Relaxed structures: Hf2Ti3N5

Films of Hf2Ti3N5 with (001) faces were cut to different thicknesses. Each has the bulk's composition, and bare surfaces. Indices refer to the conventional cell of the ordered crystal (Immm). On the cubic axes of the simpler crystal in which Ti and Hf aren't told apart, (001) is of the type {110}. The in-plane lattice was held at the bulk's, and all atoms relaxed.

Hf2Ti3N5 (Immm), relaxed in PBEsol (VASP):
{"group": "Immm", "cell": {"a": 3.067, "b": 4.348, "c": 15.296}, "sites": [["Hf", "4i", 0, 0, 0.1962], ["N", "2d", 0, 0.5, 0], ["N", "4j", 0, 0.5, 0.1971], ["N", "4j", 0, 0.5, 0.4043], ["Ti", "2a", 0, 0, 0], ["Ti", "4i", 0, 0, 0.4061]]}

The (001) surface of Hf2Ti3N5 (Immm), 7.6 Å film, relaxed in PBEsol (VASP):
10
Lattice="4.3482 0 0 0 3.0671 0 0 0 19.0301" pbc="T T F"
N 0 1.534 6.625
Hf 2.174 1.534 6.567
Ti 0 0 8.002
N 2.174 0 8.014
N 0 1.534 9.515
Ti 2.174 1.534 9.515
Ti 0 0 11.028
N 2.174 0 11.016
N 0 1.534 12.405
Hf 2.174 1.534 12.463

The (001) surface of Hf2Ti3N5 (Immm), 15.3 Å film, relaxed in PBEsol (VASP):
20
Lattice="4.3482 0 0 0 3.0671 0 0 0 26.6781" pbc="T T F"
N 0 1.534 6.625
Hf 2.174 1.534 6.563
Ti 0 0 8.023
N 2.174 0 8.02
N 0 1.534 9.53
Ti 2.174 1.534 9.507
Ti 0 0 10.977
N 2.174 0 10.979
N 0 1.534 12.529
Hf 2.174 1.534 12.528
Hf 0 0 14.15
N 2.174 0 14.149
N 0 1.534 15.699
Ti 2.174 1.534 15.701
N 2.174 0 17.148
Ti 0 0 17.171
N 0 1.534 18.658
Ti 2.174 1.534 18.655
Hf 0 0 20.115
N 2.174 0 20.053

The (001) surface of Hf2Ti3N5 (Immm), 22.9 Å film, relaxed in PBEsol (VASP):
30
Lattice="4.3482 0 0 0 3.0671 0 0 0 34.3261" pbc="T T F"
N 0 1.534 6.621
Hf 2.174 1.534 6.57
Ti 0 0 8.016
N 2.174 0 8.015
N 0 1.534 9.531
Ti 2.174 1.534 9.512
Ti 0 0 10.972
N 2.174 0 10.979
N 0 1.534 12.525
Hf 2.174 1.534 12.519
N 2.174 0 14.147
Hf 0 0 14.153
N 0 1.534 15.703
Ti 2.174 1.534 15.72
Ti 0 0 17.163
N 2.174 0 17.163
N 0 1.534 18.623
Ti 2.174 1.534 18.606
Hf 0 0 20.174
N 2.174 0 20.179
N 0 1.534 21.801
Hf 2.174 1.534 21.807
N 2.174 0 23.347
Ti 0 0 23.354
N 0 1.534 24.795
Ti 2.174 1.534 24.814
Ti 0 0 26.31
N 2.174 0 26.311
N 0 1.534 27.705
Hf 2.174 1.534 27.756
